Relaxed structures: C3H3IO2

Hydrostatic pressure was applied to C3H3IO2. The atoms and the lattice relaxed at each pressure.

C3H3IO2 (Cmce), relaxed in r2SCAN+D3(BJ):
{"group": "Cmce", "cell": {"a": 6.261, "b": 5.598, "c": 27.397}, "sites": [["C", "8f", 0, 0.068, 0.3736], ["C", "8f", 0, 0.1153, 0.935], ["C", "8f", 0, 0.1999, 0.8842], ["H", "8f", 0, 0.0613, 0.8567], ["H", "8f", 0, 0.0724, 0.5992], ["H", "8f", 0, 0.2079, 0.0021], ["I", "8f", 0, 0.0643, 0.6972], ["O", "8f", 0, 0.101, 0.056], ["O", "8f", 0, 0.218, 0.4685]]}

C3H3IO2 (Cmce), relaxed in rVV10:
{"group": "Cmce", "cell": {"a": 6.225, "b": 5.557, "c": 27.47}, "sites": [["C", "8f", 0, 0.0626, 0.3724], ["C", "8f", 0, 0.1165, 0.9342], ["C", "8f", 0, 0.2023, 0.8833], ["H", "8f", 0, 0.0614, 0.8557], ["H", "8f", 0, 0.081, 0.6005], ["H", "8f", 0, 0.2119, 0.0019], ["I", "8f", 0, 0.0718, 0.6991], ["O", "8f", 0, 0.1036, 0.0567], ["O", "8f", 0, 0.2132, 0.468]]}

C3H3IO2 (Cmce), relaxed in r2SCAN+rVV10:
{"group": "Cmce", "cell": {"a": 6.166, "b": 5.568, "c": 27.365}, "sites": [["C", "8f", 0, 0.0673, 0.3733], ["C", "8f", 0, 0.1151, 0.9349], ["C", "8f", 0, 0.1992, 0.884], ["H", "8f", 0, 0.0593, 0.8564], ["H", "8f", 0, 0.0743, 0.5995], ["H", "8f", 0, 0.2091, 0.0021], ["I", "8f", 0, 0.0645, 0.6977], ["O", "8f", 0, 0.1024, 0.056], ["O", "8f", 0, 0.2168, 0.4684]]}

C3H3IO2 (Cmce), relaxed in HSE06+D3(BJ):
{"group": "Cmce", "cell": {"a": 6.371, "b": 5.573, "c": 27.183}, "sites": [["C", "8f", 0, 0.0684, 0.3726], ["C", "8f", 0, 0.1142, 0.9344], ["C", "8f", 0, 0.1991, 0.8832], ["H", "8f", 0, 0.0601, 0.8554], ["H", "8f", 0, 0.0712, 0.5997], ["H", "8f", 0, 0.2088, 0.0018], ["I", "8f", 0, 0.0662, 0.6981], ["O", "8f", 0, 0.1016, 0.0565], ["O", "8f", 0, 0.2191, 0.4679]]}

C3H3IO2 (Cmce), at 0.5 GPa, relaxed in r2SCAN+D3(BJ):
{"group": "Cmce", "cell": {"a": 6.105, "b": 5.528, "c": 27.271}, "sites": [["C", "8f", 0, 0.0654, 0.3729], ["C", "8f", 0, 0.1156, 0.9348], ["C", "8f", 0, 0.1998, 0.8837], ["H", "8f", 0, 0.0588, 0.8562], ["H", "8f", 0, 0.077, 0.5998], ["H", "8f", 0, 0.2104, 0.0022], ["I", "8f", 0, 0.0675, 0.6981], ["O", "8f", 0, 0.1033, 0.056], ["O", "8f", 0, 0.2151, 0.4683]]}

C3H3IO2 (Cmce), at 0.5 GPa, relaxed in rVV10:
{"group": "Cmce", "cell": {"a": 6.09, "b": 5.507, "c": 27.364}, "sites": [["C", "8f", 0, 0.0601, 0.372], ["C", "8f", 0, 0.1171, 0.9341], ["C", "8f", 0, 0.2028, 0.883], ["H", "8f", 0, 0.0603, 0.8553], ["H", "8f", 0, 0.0848, 0.6008], ["H", "8f", 0, 0.2138, 0.002], ["I", "8f", 0, 0.0752, 0.6997], ["O", "8f", 0, 0.1048, 0.0566], ["O", "8f", 0, 0.2108, 0.4679]]}

C3H3IO2 (Cmce), at 0.5 GPa, relaxed in r2SCAN+rVV10:
{"group": "Cmce", "cell": {"a": 6.031, "b": 5.507, "c": 27.237}, "sites": [["C", "8f", 0, 0.0641, 0.3727], ["C", "8f", 0, 0.1159, 0.9347], ["C", "8f", 0, 0.2, 0.8836], ["H", "8f", 0, 0.0582, 0.856], ["H", "8f", 0, 0.0791, 0.5999], ["H", "8f", 0, 0.2114, 0.0022], ["I", "8f", 0, 0.0691, 0.6984], ["O", "8f", 0, 0.1039, 0.056], ["O", "8f", 0, 0.2138, 0.4682]]}

C3H3IO2 (Cmce), at 0.5 GPa, relaxed in HSE06+D3(BJ):
{"group": "Cmce", "cell": {"a": 6.195, "b": 5.506, "c": 27.043}, "sites": [["C", "8f", 0, 0.0664, 0.3718], ["C", "8f", 0, 0.1141, 0.9342], ["C", "8f", 0, 0.1986, 0.8826], ["H", "8f", 0, 0.0574, 0.8548], ["H", "8f", 0, 0.0752, 0.6003], ["H", "8f", 0, 0.2111, 0.0018], ["I", "8f", 0, 0.0693, 0.6991], ["O", "8f", 0, 0.1041, 0.0564], ["O", "8f", 0, 0.2165, 0.4677]]}

C3H3IO2 (Cmce), at 1 GPa, relaxed in r2SCAN+D3(BJ):
{"group": "Cmce", "cell": {"a": 5.989, "b": 5.475, "c": 27.164}, "sites": [["C", "8f", 0, 0.0631, 0.3724], ["C", "8f", 0, 0.116, 0.9347], ["C", "8f", 0, 0.2, 0.8834], ["H", "8f", 0, 0.0573, 0.8558], ["H", "8f", 0, 0.0808, 0.6002], ["H", "8f", 0, 0.2124, 0.0023], ["I", "8f", 0, 0.0707, 0.6988], ["O", "8f", 0, 0.1049, 0.0559], ["O", "8f", 0, 0.2127, 0.4682]]}

C3H3IO2 (Cmce), at 1 GPa, relaxed in rVV10:
{"group": "Cmce", "cell": {"a": 5.986, "b": 5.464, "c": 27.277}, "sites": [["C", "8f", 0, 0.0582, 0.3717], ["C", "8f", 0, 0.1175, 0.934], ["C", "8f", 0, 0.203, 0.8827], ["H", "8f", 0, 0.0591, 0.8551], ["H", "8f", 0, 0.0879, 0.6011], ["H", "8f", 0, 0.2153, 0.0021], ["I", "8f", 0, 0.078, 0.7002], ["O", "8f", 0, 0.1061, 0.0565], ["O", "8f", 0, 0.2088, 0.4679]]}

C3H3IO2 (Cmce), at 1 GPa, relaxed in r2SCAN+rVV10:
{"group": "Cmce", "cell": {"a": 5.929, "b": 5.457, "c": 27.143}, "sites": [["C", "8f", 0, 0.0619, 0.3723], ["C", "8f", 0, 0.1164, 0.9346], ["C", "8f", 0, 0.2002, 0.8833], ["H", "8f", 0, 0.0567, 0.8557], ["H", "8f", 0, 0.0827, 0.6003], ["H", "8f", 0, 0.2134, 0.0023], ["I", "8f", 0, 0.072, 0.6991], ["O", "8f", 0, 0.1053, 0.0559], ["O", "8f", 0, 0.2115, 0.4682]]}

C3H3IO2 (Cmce), at 1 GPa, relaxed in HSE06+D3(BJ):
{"group": "Cmce", "cell": {"a": 6.066, "b": 5.453, "c": 26.939}, "sites": [["C", "8f", 0, 0.0642, 0.3714], ["C", "8f", 0, 0.1144, 0.934], ["C", "8f", 0, 0.1986, 0.8823], ["H", "8f", 0, 0.0558, 0.8545], ["H", "8f", 0, 0.0788, 0.6007], ["H", "8f", 0, 0.2129, 0.0019], ["I", "8f", 0, 0.0726, 0.6998], ["O", "8f", 0, 0.1059, 0.0564], ["O", "8f", 0, 0.2143, 0.4676]]}

C3H3IO2 (Cmce), at 1.5 GPa, relaxed in r2SCAN+D3(BJ):
{"group": "Cmce", "cell": {"a": 5.898, "b": 5.426, "c": 27.092}, "sites": [["C", "8f", 0, 0.0618, 0.372], ["C", "8f", 0, 0.1159, 0.9346], ["C", "8f", 0, 0.1993, 0.8831], ["H", "8f", 0, 0.0549, 0.8556], ["H", "8f", 0, 0.0836, 0.6006], ["H", "8f", 0, 0.2142, 0.0023], ["I", "8f", 0, 0.0724, 0.6994], ["O", "8f", 0, 0.1068, 0.0558], ["O", "8f", 0, 0.2107, 0.4681]]}

C3H3IO2 (Cmce), at 1.5 GPa, relaxed in rVV10:
{"group": "Cmce", "cell": {"a": 5.903, "b": 5.425, "c": 27.206}, "sites": [["C", "8f", 0, 0.0568, 0.3714], ["C", "8f", 0, 0.1177, 0.934], ["C", "8f", 0, 0.2028, 0.8825], ["H", "8f", 0, 0.0576, 0.8548], ["H", "8f", 0, 0.0903, 0.6013], ["H", "8f", 0, 0.2168, 0.0022], ["I", "8f", 0, 0.0801, 0.7006], ["O", "8f", 0, 0.1074, 0.0564], ["O", "8f", 0, 0.2071, 0.4678]]}

C3H3IO2 (Cmce), at 1.5 GPa, relaxed in r2SCAN+rVV10:
{"group": "Cmce", "cell": {"a": 5.845, "b": 5.416, "c": 27.059}, "sites": [["C", "8f", 0, 0.0602, 0.372], ["C", "8f", 0, 0.1167, 0.9346], ["C", "8f", 0, 0.2002, 0.883], ["H", "8f", 0, 0.0554, 0.8554], ["H", "8f", 0, 0.0856, 0.6006], ["H", "8f", 0, 0.2148, 0.0024], ["I", "8f", 0, 0.0743, 0.6996], ["O", "8f", 0, 0.1066, 0.0558], ["O", "8f", 0, 0.2096, 0.4681]]}

C3H3IO2 (Cmce), at 1.5 GPa, relaxed in HSE06+D3(BJ):
{"group": "Cmce", "cell": {"a": 5.963, "b": 5.405, "c": 26.864}, "sites": [["C", "8f", 0, 0.0625, 0.371], ["C", "8f", 0, 0.1145, 0.934], ["C", "8f", 0, 0.1984, 0.882], ["H", "8f", 0, 0.0539, 0.8542], ["H", "8f", 0, 0.0818, 0.601], ["H", "8f", 0, 0.2147, 0.0019], ["I", "8f", 0, 0.075, 0.7003], ["O", "8f", 0, 0.1075, 0.0563], ["O", "8f", 0, 0.2123, 0.4675]]}

C3H3IO2 (Cmce), at 2 GPa, relaxed in r2SCAN+D3(BJ):
{"group": "Cmce", "cell": {"a": 5.822, "b": 5.387, "c": 27.018}, "sites": [["C", "8f", 0, 0.0603, 0.3717], ["C", "8f", 0, 0.1162, 0.9345], ["C", "8f", 0, 0.1993, 0.8829], ["H", "8f", 0, 0.0535, 0.8554], ["H", "8f", 0, 0.0863, 0.6009], ["H", "8f", 0, 0.2156, 0.0024], ["I", "8f", 0, 0.0747, 0.6999], ["O", "8f", 0, 0.1081, 0.0558], ["O", "8f", 0, 0.209, 0.468]]}

C3H3IO2 (Cmce), at 2 GPa, relaxed in rVV10:
{"group": "Cmce", "cell": {"a": 5.832, "b": 5.392, "c": 27.144}, "sites": [["C", "8f", 0, 0.0554, 0.3712], ["C", "8f", 0, 0.118, 0.9339], ["C", "8f", 0, 0.2028, 0.8824], ["H", "8f", 0, 0.0565, 0.8547], ["H", "8f", 0, 0.0926, 0.6015], ["H", "8f", 0, 0.218, 0.0023], ["I", "8f", 0, 0.0822, 0.7009], ["O", "8f", 0, 0.1085, 0.0564], ["O", "8f", 0, 0.2055, 0.4678]]}

C3H3IO2 (Cmce), at 2 GPa, relaxed in r2SCAN+rVV10:
{"group": "Cmce", "cell": {"a": 5.775, "b": 5.379, "c": 26.986}, "sites": [["C", "8f", 0, 0.0587, 0.3717], ["C", "8f", 0, 0.1169, 0.9345], ["C", "8f", 0, 0.2002, 0.8828], ["H", "8f", 0, 0.0542, 0.8552], ["H", "8f", 0, 0.0882, 0.6008], ["H", "8f", 0, 0.2161, 0.0025], ["I", "8f", 0, 0.0765, 0.7], ["O", "8f", 0, 0.1078, 0.0558], ["O", "8f", 0, 0.208, 0.468]]}

C3H3IO2 (Cmce), at 2 GPa, relaxed in HSE06+D3(BJ):
{"group": "Cmce", "cell": {"a": 5.878, "b": 5.367, "c": 26.786}, "sites": [["C", "8f", 0, 0.0609, 0.3707], ["C", "8f", 0, 0.1147, 0.9339], ["C", "8f", 0, 0.1985, 0.8818], ["H", "8f", 0, 0.0527, 0.8539], ["H", "8f", 0, 0.0845, 0.6013], ["H", "8f", 0, 0.216, 0.002], ["I", "8f", 0, 0.0775, 0.7008], ["O", "8f", 0, 0.1088, 0.0563], ["O", "8f", 0, 0.2106, 0.4674]]}
